Relaxed structures: Sr2Pd4ZnSi3

In Sr2Pd4ZnSi3, one Si atom in 12 (4-fold site) was replaced by Sb or Bi. All runs used one cell of 40 atoms, in which the atoms and the lattice relaxed.

Sr2Pd4ZnSi3 (P-4m2), relaxed in r2SCAN+rVV10:
{"group": "P-4m2", "cell": {"a": 4.335, "c": 9.857}, "sites": [["Pd", "1a", 0, 0, 0], ["Pd", "1b", 0.5, 0.5, 0], ["Pd", "2g", 0, 0.5, 0.6306], ["Si", "1d", 0, 0, 0.5], ["Si", "2g", 0, 0.5, 0.8791], ["Sr", "2g", 0, 0.5, 0.252], ["Zn", "1c", 0.5, 0.5, 0.5]]}

Sr2Pd4ZnSi3 (P-4m2), relaxed in HSE06:
{"group": "P-4m2", "cell": {"a": 4.382, "c": 9.789}, "sites": [["Pd", "1a", 0, 0, 0], ["Pd", "1b", 0.5, 0.5, 0], ["Pd", "2g", 0, 0.5, 0.6322], ["Si", "1d", 0, 0, 0.5], ["Si", "2g", 0, 0.5, 0.8829], ["Sr", "2g", 0, 0.5, 0.2519], ["Zn", "1c", 0.5, 0.5, 0.5]]}

Sr2Pd4ZnSi3 (P-4m2), relaxed in HISS:
{"group": "P-4m2", "cell": {"a": 4.406, "c": 9.642}, "sites": [["Pd", "1a", 0, 0, 0], ["Pd", "1b", 0.5, 0.5, 0], ["Pd", "2g", 0, 0.5, 0.633], ["Si", "1d", 0, 0, 0.5], ["Si", "2g", 0, 0.5, 0.8854], ["Sr", "2g", 0, 0.5, 0.2525], ["Zn", "1c", 0.5, 0.5, 0.5]]}

Sb substituting for Si (4-fold site) in Sr2Pd4ZnSi3 (P-4m2), 1 in 12, relaxed in r2SCAN:
{"group": "I-4m2", "cell": {"a": 8.758, "c": 19.833}, "sites": [["Pd", "2c", 0, 0.5, 0.25], ["Pd", "2d", 0, 0.5, 0.75], ["Pd", "4e", 0, 0, 0.2498], ["Pd", "8h", 0.2499, 0.2501, 0.75], ["Pd", "8i", 0, 0.2506, 0.5655], ["Pd", "8i", 0, 0.2653, 0.0691], ["Sb", "2a", 0, 0, 0], ["Si", "2b", 0, 0, 0.5], ["Si", "4f", 0, 0.5, 0.5005], ["Si", "8i", 0, 0.2501, 0.6904], ["Si", "8i", 0, 0.2507, 0.1915], ["Sr", "8i", 0, 0.2475, 0.3755], ["Sr", "8i", 0, 0.2525, 0.8744], ["Zn", "8g", 0.249, 0.249, 0.5]]}

Sb substituting for Si (4-fold site) in Sr2Pd4ZnSi3 (P-4m2), 1 in 12, relaxed in PBEsol:
{"group": "I-4m2", "cell": {"a": 8.679, "c": 19.72}, "sites": [["Pd", "2c", 0, 0.5, 0.25], ["Pd", "2d", 0, 0.5, 0.75], ["Pd", "4e", 0, 0, 0.25], ["Pd", "8h", 0.2494, 0.2506, 0.75], ["Pd", "8i", 0, 0.2504, 0.5657], ["Pd", "8i", 0, 0.2649, 0.0692], ["Sb", "2a", 0, 0, 0], ["Si", "2b", 0, 0, 0.5], ["Si", "4f", 0, 0.5, 0.5008], ["Si", "8i", 0, 0.25, 0.6898], ["Si", "8i", 0, 0.2506, 0.1911], ["Sr", "8i", 0, 0.2477, 0.3757], ["Sr", "8i", 0, 0.2524, 0.8746], ["Zn", "8g", 0.2494, 0.2494, 0.5]]}

Sb substituting for Si (4-fold site) in Sr2Pd4ZnSi3 (P-4m2), 1 in 12, relaxed in r2SCAN+rVV10:
{"group": "I-4m2", "cell": {"a": 8.718, "c": 19.777}, "sites": [["Pd", "2c", 0, 0.5, 0.25], ["Pd", "2d", 0, 0.5, 0.75], ["Pd", "4e", 0, 0, 0.2499], ["Pd", "8h", 0.2496, 0.2504, 0.75], ["Pd", "8i", 0, 0.2505, 0.5656], ["Pd", "8i", 0, 0.265, 0.0691], ["Sb", "2a", 0, 0, 0], ["Si", "2b", 0, 0, 0.5], ["Si", "4f", 0, 0.5, 0.5006], ["Si", "8i", 0, 0.25, 0.69], ["Si", "8i", 0, 0.2506, 0.1913], ["Sr", "8i", 0, 0.2477, 0.3755], ["Sr", "8i", 0, 0.2523, 0.8745], ["Zn", "8g", 0.2491, 0.2491, 0.5]]}

Sb substituting for Si (4-fold site) in Sr2Pd4ZnSi3 (P-4m2), 1 in 12, relaxed in HSE06:
{"group": "I-4m2", "cell": {"a": 8.842, "c": 19.528}, "sites": [["Pd", "2c", 0, 0.5, 0.25], ["Pd", "2d", 0, 0.5, 0.75], ["Pd", "4e", 0, 0, 0.2496], ["Pd", "8h", 0.2484, 0.2516, 0.25], ["Pd", "8i", 0, 0.2508, 0.5666], ["Pd", "8i", 0, 0.265, 0.0697], ["Sb", "2a", 0, 0, 0], ["Si", "2b", 0, 0, 0.5], ["Si", "4f", 0, 0.5, 0.5003], ["Si", "8i", 0, 0.2501, 0.1934], ["Si", "8i", 0, 0.2504, 0.6926], ["Sr", "8i", 0, 0.2467, 0.3757], ["Sr", "8i", 0, 0.2532, 0.8746], ["Zn", "8g", 0.2487, 0.2487, 0.5]]}

Sb substituting for Si (4-fold site) in Sr2Pd4ZnSi3 (P-4m2), 1 in 12, relaxed in HISS:
{"group": "I-4m2", "cell": {"a": 8.86, "c": 19.362}, "sites": [["Pd", "2c", 0, 0.5, 0.25], ["Pd", "2d", 0, 0.5, 0.75], ["Pd", "4e", 0, 0, 0.2497], ["Pd", "8h", 0.249, 0.251, 0.25], ["Pd", "8i", 0, 0.2512, 0.5668], ["Pd", "8i", 0, 0.2647, 0.07], ["Sb", "2a", 0, 0, 0], ["Si", "2b", 0, 0, 0.5], ["Si", "4f", 0, 0.5, 0.5002], ["Si", "8i", 0, 0.2498, 0.6934], ["Si", "8i", 0, 0.2504, 0.1946], ["Sr", "8i", 0, 0.2467, 0.376], ["Sr", "8i", 0, 0.253, 0.8747], ["Zn", "8g", 0.2486, 0.2486, 0.5]]}

Bi substituting for Si (4-fold site) in Sr2Pd4ZnSi3 (P-4m2), 1 in 12, relaxed in r2SCAN:
{"group": "I-4m2", "cell": {"a": 8.771, "c": 19.898}, "sites": [["Bi", "2a", 0, 0, 0], ["Pd", "2c", 0, 0.5, 0.25], ["Pd", "2d", 0, 0.5, 0.75], ["Pd", "4e", 0, 0, 0.2497], ["Pd", "8h", 0.2499, 0.2501, 0.25], ["Pd", "8i", 0, 0.2504, 0.566], ["Pd", "8i", 0, 0.2721, 0.0705], ["Si", "2b", 0, 0, 0.5], ["Si", "4f", 0, 0.5, 0.5017], ["Si", "8i", 0, 0.2501, 0.6907], ["Si", "8i", 0, 0.2505, 0.1921], ["Sr", "8i", 0, 0.246, 0.3752], ["Sr", "8i", 0, 0.2536, 0.8737], ["Zn", "8g", 0.2482, 0.2482, 0.5]]}

Bi substituting for Si (4-fold site) in Sr2Pd4ZnSi3 (P-4m2), 1 in 12, relaxed in PBEsol:
{"group": "I-4m2", "cell": {"a": 8.69, "c": 19.791}, "sites": [["Bi", "2a", 0, 0, 0], ["Pd", "2c", 0, 0.5, 0.25], ["Pd", "2d", 0, 0.5, 0.75], ["Pd", "4e", 0, 0, 0.2499], ["Pd", "8h", 0.2495, 0.2505, 0.75], ["Pd", "8i", 0, 0.2502, 0.5661], ["Pd", "8i", 0, 0.2721, 0.0707], ["Si", "2b", 0, 0, 0.5], ["Si", "4f", 0, 0.5, 0.5021], ["Si", "8i", 0, 0.25, 0.69], ["Si", "8i", 0, 0.2505, 0.1918], ["Sr", "8i", 0, 0.246, 0.3754], ["Sr", "8i", 0, 0.2535, 0.8738], ["Zn", "8g", 0.2487, 0.2487, 0.5]]}

Bi substituting for Si (4-fold site) in Sr2Pd4ZnSi3 (P-4m2), 1 in 12, relaxed in r2SCAN+rVV10:
{"group": "I-4m2", "cell": {"a": 8.73, "c": 19.842}, "sites": [["Bi", "2a", 0, 0, 0], ["Pd", "2c", 0, 0.5, 0.25], ["Pd", "2d", 0, 0.5, 0.75], ["Pd", "4e", 0, 0, 0.2498], ["Pd", "8h", 0.2497, 0.2503, 0.75], ["Pd", "8i", 0, 0.2503, 0.566], ["Pd", "8i", 0, 0.2717, 0.0706], ["Si", "2b", 0, 0, 0.5], ["Si", "4f", 0, 0.5, 0.5018], ["Si", "8i", 0, 0.2501, 0.6902], ["Si", "8i", 0, 0.2505, 0.1919], ["Sr", "8i", 0, 0.2462, 0.3753], ["Sr", "8i", 0, 0.2533, 0.8737], ["Zn", "8g", 0.2483, 0.2483, 0.5]]}

Bi substituting for Si (4-fold site) in Sr2Pd4ZnSi3 (P-4m2), 1 in 12, relaxed in HSE06:
{"group": "I-4m2", "cell": {"a": 8.865, "c": 19.555}, "sites": [["Bi", "2a", 0, 0, 0], ["Pd", "2c", 0, 0.5, 0.25], ["Pd", "2d", 0, 0.5, 0.75], ["Pd", "4e", 0, 0, 0.2496], ["Pd", "8h", 0.2484, 0.2516, 0.25], ["Pd", "8i", 0, 0.2509, 0.5669], ["Pd", "8i", 0, 0.2715, 0.0714], ["Si", "2b", 0, 0, 0.5], ["Si", "4f", 0, 0.5, 0.5011], ["Si", "8i", 0, 0.2501, 0.1942], ["Si", "8i", 0, 0.2502, 0.6929], ["Sr", "8i", 0, 0.2451, 0.3756], ["Sr", "8i", 0, 0.2547, 0.8738], ["Zn", "8g", 0.2483, 0.2483, 0.5]]}

Bi substituting for Si (4-fold site) in Sr2Pd4ZnSi3 (P-4m2), 1 in 12, relaxed in HISS:
{"group": "I-4m2", "cell": {"a": 8.875, "c": 19.421}, "sites": [["Bi", "2a", 0, 0, 0], ["Pd", "2c", 0, 0.5, 0.25], ["Pd", "2d", 0, 0.5, 0.75], ["Pd", "4e", 0, 0, 0.2496], ["Pd", "8h", 0.2491, 0.2509, 0.25], ["Pd", "8i", 0, 0.2512, 0.5671], ["Pd", "8i", 0, 0.2711, 0.0717], ["Si", "2b", 0, 0, 0.5], ["Si", "4f", 0, 0.5, 0.501], ["Si", "8i", 0, 0.2498, 0.6936], ["Si", "8i", 0, 0.2505, 0.1953], ["Sr", "8i", 0, 0.2453, 0.3758], ["Sr", "8i", 0, 0.2545, 0.8739], ["Zn", "8g", 0.2481, 0.2481, 0.5]]}
